Relaxed structures: Li2S

Films of Li2S with (11-20) faces were cut to different thicknesses. Each has the bulk's composition, and bare surfaces. The in-plane lattice was held at the bulk's, and all atoms relaxed.

Li2S (P63/mmc), relaxed in r2SCAN (VASP):
{"group": "P6_3/mmc", "cell": {"a": 3.911, "c": 7.06}, "sites": [["Li", "4f", "1/3", "2/3", 0.5918], ["S", "2c", "1/3", "2/3", 0.25]]}

Li2S (P63/mmc), relaxed in PBEsol (GPAW):
{"group": "P6_3/mmc", "cell": {"a": 3.901, "c": 7.103}, "sites": [["Li", "4f", "1/3", "2/3", 0.5922], ["S", "2c", "1/3", "2/3", 0.25]]}

Li2S (P63/mmc), relaxed in LDA (SIESTA):
{"group": "P6_3/mmc", "cell": {"a": 3.845, "c": 7.053}, "sites": [["Li", "4f", "1/3", "2/3", 0.5926], ["S", "2c", "1/3", "2/3", 0.25]]}

The (11-20) surface of Li2S (P63/mmc), 3.9 Å film, relaxed in r2SCAN (VASP) (doubtful):
12
Lattice="7.0601 0 0 0 6.775 0 0 0 14.9386" pbc="T T F"
Li 0.54 1.137 6.585
Li 2.991 1.137 6.585
Li 4.07 5.638 6.585
Li 6.521 5.638 6.585
S 5.295 0.887 6.736
S 1.765 5.889 6.736
S 1.765 2.501 8.203
S 5.295 4.274 8.203
Li 4.07 2.251 8.354
Li 6.521 2.251 8.354
Li 0.54 4.524 8.354
Li 2.991 4.524 8.354

The (11-20) surface of Li2S (P63/mmc), 3.9 Å film, relaxed in PBEsol (GPAW):
12
Lattice="7.1031 0 0 0 6.756 0 0 0 14.9386" pbc="T T F"
Li 0.547 1.153 6.558
Li 3.005 1.153 6.558
Li 4.098 5.603 6.558
Li 6.556 5.603 6.558
S 5.327 0.884 6.724
S 1.776 5.872 6.724
S 1.776 2.494 8.215
S 5.327 4.262 8.215
Li 4.098 2.225 8.38
Li 6.556 2.225 8.38
Li 0.547 4.531 8.38
Li 3.005 4.531 8.38

The (11-20) surface of Li2S (P63/mmc), 3.9 Å film, relaxed in LDA (SIESTA):
12
Lattice="7.0559 0 0 0 6.6602 0 0 0 14.9386" pbc="T T F"
Li 0.527 1.201 6.5
Li 3.001 1.201 6.5
Li 4.055 5.459 6.5
Li 6.529 5.459 6.5
S 5.292 0.846 6.703
S 1.764 5.814 6.703
S 1.764 2.484 8.236
S 5.292 4.176 8.236
Li 4.055 2.129 8.438
Li 6.529 2.129 8.438
Li 0.527 4.532 8.438
Li 3.001 4.532 8.438

The (11-20) surface of Li2S (P63/mmc), 5.8 Å film, relaxed in r2SCAN (VASP) (doubtful):
18
Lattice="7.0601 0 0 0 6.775 0 0 0 16.8772" pbc="T T F"
S 5.295 0.967 6.529
S 1.765 5.808 6.529
Li 0.544 1.096 6.588
Li 2.986 1.096 6.588
Li 4.074 5.679 6.588
Li 6.516 5.679 6.588
Li 4.211 2.194 8.439
Li 6.379 2.194 8.439
S 1.765 2.354 8.439
S 5.295 4.421 8.439
Li 0.681 4.581 8.439
Li 2.849 4.581 8.439
S 5.295 0.967 10.348
Li 0.544 1.096 10.289
Li 2.986 1.096 10.289
Li 4.074 5.679 10.289
Li 6.516 5.679 10.289
S 1.765 5.808 10.348

The (11-20) surface of Li2S (P63/mmc), 5.8 Å film, relaxed in PBEsol (GPAW):
18
Lattice="7.1031 0 0 0 6.756 0 0 0 16.8772" pbc="T T F"
S 5.327 0.972 6.518
S 1.776 5.784 6.518
Li 0.551 1.102 6.576
Li 3.001 1.102 6.576
Li 4.102 5.654 6.576
Li 6.552 5.654 6.576
Li 4.232 2.185 8.439
Li 6.422 2.185 8.439
S 1.776 2.347 8.439
S 5.327 4.409 8.439
Li 0.681 4.571 8.439
Li 2.871 4.571 8.439
Li 0.551 1.102 10.301
Li 3.001 1.102 10.301
Li 4.102 5.654 10.301
Li 6.552 5.654 10.301
S 5.327 0.972 10.359
S 1.776 5.784 10.359

The (11-20) surface of Li2S (P63/mmc), 5.8 Å film, relaxed in LDA (SIESTA):
18
Lattice="7.0559 0 0 0 6.6602 0 0 0 16.8772" pbc="T T F"
S 5.292 0.974 6.514
S 1.764 5.686 6.514
Li 0.55 1.105 6.583
Li 2.978 1.105 6.583
Li 4.078 5.555 6.583
Li 6.506 5.555 6.583
Li 4.207 2.147 8.439
Li 6.377 2.147 8.439
S 1.764 2.324 8.439
S 5.292 4.336 8.439
Li 0.679 4.513 8.439
Li 2.849 4.513 8.439
Li 0.55 1.105 10.294
Li 2.978 1.105 10.294
Li 4.078 5.555 10.294
Li 6.506 5.555 10.294
S 5.292 0.974 10.363
S 1.764 5.686 10.363

The (11-20) surface of Li2S (P63/mmc), 7.8 Å film, relaxed in r2SCAN (VASP):
24
Lattice="7.0601 0 0 0 6.775 0 0 0 18.8158" pbc="T T F"
S 5.295 0.969 6.592
Li 0.54 1.102 6.575
Li 2.99 1.102 6.575
Li 4.07 5.673 6.575
Li 6.52 5.673 6.575
S 1.765 5.806 6.592
S 1.765 2.329 8.341
S 5.295 4.446 8.341
Li 4.19 2.237 8.447
Li 6.4 2.237 8.447
Li 0.66 4.538 8.447
Li 2.87 4.538 8.447
Li 0.66 1.15 10.369
Li 2.87 1.15 10.369
Li 4.19 5.625 10.369
Li 6.4 5.625 10.369
S 5.295 1.059 10.475
S 1.765 5.716 10.475
Li 4.07 2.285 12.241
Li 6.52 2.285 12.241
S 1.765 2.418 12.224
S 5.295 4.357 12.224
Li 0.54 4.49 12.241
Li 2.99 4.49 12.241

The (11-20) surface of Li2S (P63/mmc), 7.8 Å film, relaxed in PBEsol (GPAW):
24
Lattice="7.1031 0 0 0 6.756 0 0 0 18.8158" pbc="T T F"
S 5.327 0.972 6.588
Li 0.549 1.107 6.575
Li 3.003 1.107 6.575
Li 4.1 5.649 6.575
Li 6.554 5.649 6.575
S 1.776 5.784 6.588
S 1.776 2.325 8.345
S 5.327 4.431 8.345
Li 4.218 2.22 8.451
Li 6.437 2.22 8.451
Li 0.666 4.536 8.451
Li 2.886 4.536 8.451
Li 0.666 1.158 10.364
Li 2.886 1.158 10.364
Li 4.218 5.598 10.364
Li 6.437 5.598 10.364
S 5.327 1.053 10.471
S 1.776 5.703 10.471
Li 4.1 2.271 12.241
Li 6.554 2.271 12.241
S 1.776 2.406 12.228
S 5.327 4.35 12.228
Li 0.549 4.485 12.241
Li 3.003 4.485 12.241

The (11-20) surface of Li2S (P63/mmc), 7.8 Å film, relaxed in LDA (SIESTA):
24
Lattice="7.0559 0 0 0 6.6602 0 0 0 18.8158" pbc="T T F"
S 5.292 0.971 6.587
Li 0.544 1.119 6.57
Li 2.984 1.119 6.57
Li 4.072 5.541 6.57
Li 6.512 5.541 6.57
S 1.764 5.689 6.587
S 1.764 2.301 8.362
S 5.292 4.359 8.362
Li 4.19 2.174 8.467
Li 6.394 2.174 8.467
Li 0.662 4.486 8.467
Li 2.866 4.486 8.467
Li 0.662 1.156 10.349
Li 2.866 1.156 10.349
Li 4.19 5.504 10.349
Li 6.394 5.504 10.349
S 5.292 1.029 10.453
S 1.764 5.631 10.453
Li 4.072 2.211 12.246
Li 6.512 2.211 12.246
S 1.764 2.359 12.228
S 5.292 4.301 12.228
Li 0.544 4.449 12.246
Li 2.984 4.449 12.246

The (11-20) surface of Li2S (P63/mmc), 9.7 Å film, relaxed in r2SCAN (VASP):
30
Lattice="7.0601 0 0 0 6.775 0 0 0 20.7544" pbc="T T F"
S 5.295 0.981 6.538
S 1.765 5.794 6.538
Li 0.551 1.09 6.566
Li 2.979 1.09 6.566
Li 4.081 5.685 6.566
Li 6.509 5.685 6.566
Li 4.193 2.23 8.407
Li 6.397 2.23 8.407
S 1.765 2.315 8.366
Li 0.663 4.545 8.407
Li 2.867 4.545 8.407
S 5.295 4.46 8.366
Li 0.642 1.128 10.377
Li 2.889 1.128 10.377
S 5.295 1.113 10.377
Li 4.172 5.647 10.377
Li 6.419 5.647 10.377
S 1.765 5.662 10.377
Li 4.193 2.23 12.348
Li 6.397 2.23 12.348
Li 0.663 4.545 12.348
Li 2.867 4.545 12.348
S 1.765 2.315 12.388
S 5.295 4.46 12.388
S 5.295 0.981 14.216
Li 0.551 1.09 14.188
Li 2.979 1.09 14.188
Li 4.081 5.685 14.188
Li 6.509 5.685 14.188
S 1.765 5.794 14.216

The (11-20) surface of Li2S (P63/mmc), 9.7 Å film, relaxed in PBEsol (GPAW):
30
Lattice="7.1031 0 0 0 6.756 0 0 0 20.7544" pbc="T T F"
S 5.327 0.98 6.542
S 1.776 5.776 6.542
Li 0.551 1.099 6.563
Li 3 1.099 6.563
Li 4.103 5.657 6.563
Li 6.552 5.657 6.563
Li 4.219 2.217 8.425
Li 6.436 2.217 8.425
S 1.776 2.311 8.374
S 5.327 4.445 8.374
Li 0.668 4.538 8.425
Li 2.884 4.538 8.425
Li 0.652 1.134 10.377
Li 2.899 1.134 10.377
S 5.327 1.104 10.377
Li 4.204 5.622 10.377
Li 6.451 5.622 10.377
S 1.776 5.652 10.377
Li 4.219 2.217 12.329
Li 6.436 2.217 12.329
Li 0.668 4.538 12.329
Li 2.884 4.538 12.329
S 1.776 2.311 12.38
S 5.327 4.445 12.38
S 5.327 0.98 14.212
Li 0.551 1.099 14.191
Li 3 1.099 14.191
Li 4.103 5.657 14.191
Li 6.552 5.657 14.191
S 1.776 5.776 14.212

The (11-20) surface of Li2S (P63/mmc), 9.7 Å film, relaxed in LDA (SIESTA):
30
Lattice="7.0559 0 0 0 6.6602 0 0 0 20.7544" pbc="T T F"
S 5.292 0.98 6.556
Li 0.546 1.113 6.57
Li 2.982 1.113 6.57
Li 4.074 5.547 6.57
Li 6.509 5.547 6.57
S 1.764 5.68 6.556
S 1.764 2.286 8.404
S 5.292 4.374 8.404
Li 4.19 2.175 8.451
Li 6.394 2.175 8.451
Li 0.662 4.486 8.451
Li 2.866 4.486 8.451
Li 0.652 1.119 10.377
Li 2.876 1.119 10.377
S 5.292 1.083 10.377
Li 4.18 5.541 10.377
Li 6.404 5.541 10.377
S 1.764 5.577 10.377
Li 4.19 2.175 12.303
Li 6.394 2.175 12.303
Li 0.662 4.486 12.303
Li 2.866 4.486 12.303
S 1.764 2.286 12.35
S 5.292 4.374 12.35
S 5.292 0.98 14.198
Li 0.546 1.113 14.185
Li 2.982 1.113 14.185
Li 4.074 5.547 14.185
Li 6.509 5.547 14.185
S 1.764 5.68 14.198
